Relaxed structures: Ni2GaGeO6

One point defect at a time was put into Ni2GaGeO6: O vacancy (site 1 of 2); Ni vacancy (site 1 of 2); Ga vacancy. The perfect cell has 40 atoms. Its lattice was held, and the atoms relaxed.

A neutral O vacancy (site 1 of 2) in Ni2GaGeO6 (R3), 40-atom cell, spin-polarized, relaxed in r2SCAN:
39
Lattice="0 5.6994 4.444 -4.9358 -2.8497 4.444 4.9358 -2.8497 4.444" pbc="T T T"
Ni -2.484 -1.423 2.285
Ni 2.481 -1.422 2.348
Ni 0.011 2.85 2.276
O 1.643 0.178 3.14
O -0.684 -1.583 3.165
O -0.928 1.303 3.167
Ge 0.03 -0.028 4.037
Ni -2.454 1.405 4.442
Ni 4.903 -2.803 4.453
O -1.694 -2.986 5.251
O 3.131 -3.007 5.324
O -4.15 -1.249 5.341
O 0.792 -1.218 5.293
O 3.49 -0.03 5.328
O -1.444 -0.012 5.379
O 0.701 1.309 5.378
O -1.726 2.983 5.366
O 0.981 4.322 5.369
Ga 2.469 -1.424 6.145
Ga 0.029 2.91 6.072
Ga -2.44 -1.431 6.174
Ni 0.051 -0.028 6.706
O -0.662 -4.317 7.589
O 1.649 -2.702 7.605
O -0.916 -1.494 7.577
O 1.789 -0.083 7.599
O -3.134 -0.018 7.63
O 4.078 1.58 7.61
O 1.422 2.713 7.6
O -3.387 2.756 7.579
Ge 0.014 -2.832 8.474
Ge 2.449 1.411 8.479
Ge -2.585 1.446 8.584
Ni -0.067 2.742 8.745
Ni -2.452 -1.413 8.906
O 0.895 1.397 9.664
O 0.722 -1.554 9.774
O -1.71 0.188 9.769
Ga -0.004 0 10.615

A neutral O vacancy (site 1 of 2) in Ni2GaGeO6 (R3), 40-atom cell, spin-polarized, relaxed in PBEsol:
39
Lattice="0 5.6993 4.4332 -4.9357 -2.8496 4.4332 4.9357 -2.8496 4.4332" pbc="T T T"
Ni -2.483 -1.423 2.263
Ni 2.483 -1.421 2.316
Ni 0.005 2.842 2.273
O -0.714 -1.59 3.145
O 1.669 0.167 3.138
O -0.939 1.323 3.162
Ge 0.026 -0.035 4.017
Ni 4.916 -2.814 4.439
Ni -2.457 1.405 4.437
O -1.681 -2.99 5.277
O 3.156 -3.01 5.31
O -4.167 -1.257 5.33
O 0.759 -1.275 5.257
O 3.482 -0.015 5.32
O -1.731 2.976 5.349
O 1.001 4.32 5.34
O -1.432 0.012 5.392
O 0.719 1.272 5.379
Ga 2.445 -1.423 6.122
Ga 0.034 2.898 6.055
Ga -2.448 -1.423 6.166
Ni 0.015 0.022 6.696
O -0.684 -4.329 7.574
O 1.664 -2.708 7.579
O -0.913 -1.436 7.573
O -3.165 -0.053 7.614
O 1.735 -0.082 7.566
O 4.102 1.567 7.588
O 1.43 2.742 7.569
O -3.391 2.786 7.565
Ge 0.014 -2.828 8.449
Ge 2.451 1.41 8.443
Ge -2.529 1.442 8.523
Ni -0.055 2.759 8.739
Ni -2.454 -1.413 8.891
O 0.918 1.418 9.664
O 0.738 -1.566 9.762
O -1.719 0.167 9.763
Ga 0.005 -0.003 10.59

A neutral Ni vacancy (site 1 of 2) in Ni2GaGeO6 (R3), 40-atom cell, spin-polarized, relaxed in r2SCAN:
{"group": "R3", "cell": {"a": 9.872, "c": 13.332}, "sites": [["Ga", "3a", 0, 0, 0.1875], ["Ga", "9b", 0.1647, 0.3348, 0.5383], ["Ge", "3a", 0, 0, 0.6997], ["Ge", "9b", 0.0131, 0.51, 0.7012], ["Ni", "3a", 0, 0, 0.4952], ["Ni", "9b", 0.0031, 0.5, 0.9991], ["Ni", "9b", 0.1669, 0.8322, 0.8367], ["O", "9b", 0.0008, 0.1493, 0.6006], ["O", "9b", 0.0036, 0.3271, 0.4306], ["O", "9b", 0.004, 0.6506, 0.5993], ["O", "9b", 0.0083, 0.824, 0.428], ["O", "9b", 0.0257, 0.1972, 0.9281], ["O", "9b", 0.1637, 0.1608, 0.1018], ["O", "9b", 0.1724, 0.6806, 0.4312], ["O", "9b", 0.1726, 0.4837, 0.9311]]}

A neutral Ni vacancy (site 1 of 2) in Ni2GaGeO6 (R3), 40-atom cell, spin-polarized, relaxed in PBEsol:
{"group": "R3", "cell": {"a": 9.871, "c": 13.3}, "sites": [["Ga", "3a", 0, 0, 0.1873], ["Ga", "9b", 0.1649, 0.3351, 0.5395], ["Ge", "3a", 0, 0, 0.7007], ["Ge", "9b", 0.0126, 0.5091, 0.7004], ["Ni", "3a", 0, 0, 0.496], ["Ni", "9b", 0.0036, 0.5002, 0.9999], ["Ni", "9b", 0.1667, 0.8318, 0.8356], ["O", "9b", 0.0004, 0.6509, 0.6007], ["O", "9b", 0.0051, 0.3455, 0.0958], ["O", "9b", 0.0107, 0.8275, 0.4289], ["O", "9b", 0.0261, 0.1952, 0.9274], ["O", "9b", 0.1496, 0.0024, 0.6001], ["O", "9b", 0.1632, 0.1603, 0.1011], ["O", "9b", 0.1706, 0.6813, 0.4311], ["O", "9b", 0.1708, 0.4833, 0.9316]]}

A neutral Ga vacancy in Ni2GaGeO6 (R3), 40-atom cell, spin-polarized, relaxed in r2SCAN:
{"group": "R3", "cell": {"a": 9.872, "c": 13.332}, "sites": [["Ga", "9b", 0.1646, 0.8274, 0.5411], ["Ge", "3a", 0, 0, 0.6982], ["Ge", "9b", 0.1677, 0.3359, 0.0288], ["Ni", "3a", 0, 0, 0.0092], ["Ni", "3a", 0, 0, 0.4945], ["Ni", "9b", 0.162, 0.3334, 0.3368], ["Ni", "9b", 0.1735, 0.3493, 0.8283], ["O", "9b", 0.0015, 0.1514, 0.6011], ["O", "9b", 0.0067, 0.3519, 0.0983], ["O", "9b", 0.0116, 0.1723, 0.9359], ["O", "9b", 0.0119, 0.8257, 0.4296], ["O", "9b", 0.0128, 0.851, 0.0881], ["O", "9b", 0.0215, 0.6772, 0.9303], ["O", "9b", 0.1529, 0.4718, 0.9394], ["O", "9b", 0.172, 0.6833, 0.4269]]}

A neutral Ga vacancy in Ni2GaGeO6 (R3), 40-atom cell, spin-polarized, relaxed in PBEsol:
{"group": "R3", "cell": {"a": 9.871, "c": 13.3}, "sites": [["Ga", "9b", 0.1656, 0.8282, 0.5403], ["Ge", "3a", 0, 0, 0.6994], ["Ge", "9b", 0.1671, 0.832, 0.0304], ["Ni", "3a", 0, 0, 0.0094], ["Ni", "3a", 0, 0, 0.4958], ["Ni", "9b", 0.0001, 0.4951, 0.0017], ["Ni", "9b", 0.172, 0.3468, 0.8306], ["O", "9b", 0.0036, 0.3486, 0.099], ["O", "9b", 0.0085, 0.8477, 0.0895], ["O", "9b", 0.0139, 0.8296, 0.4296], ["O", "9b", 0.0143, 0.1738, 0.9351], ["O", "9b", 0.0224, 0.678, 0.9289], ["O", "9b", 0.1497, 0.0001, 0.5999], ["O", "9b", 0.1546, 0.471, 0.9379], ["O", "9b", 0.1686, 0.6811, 0.4272]]}
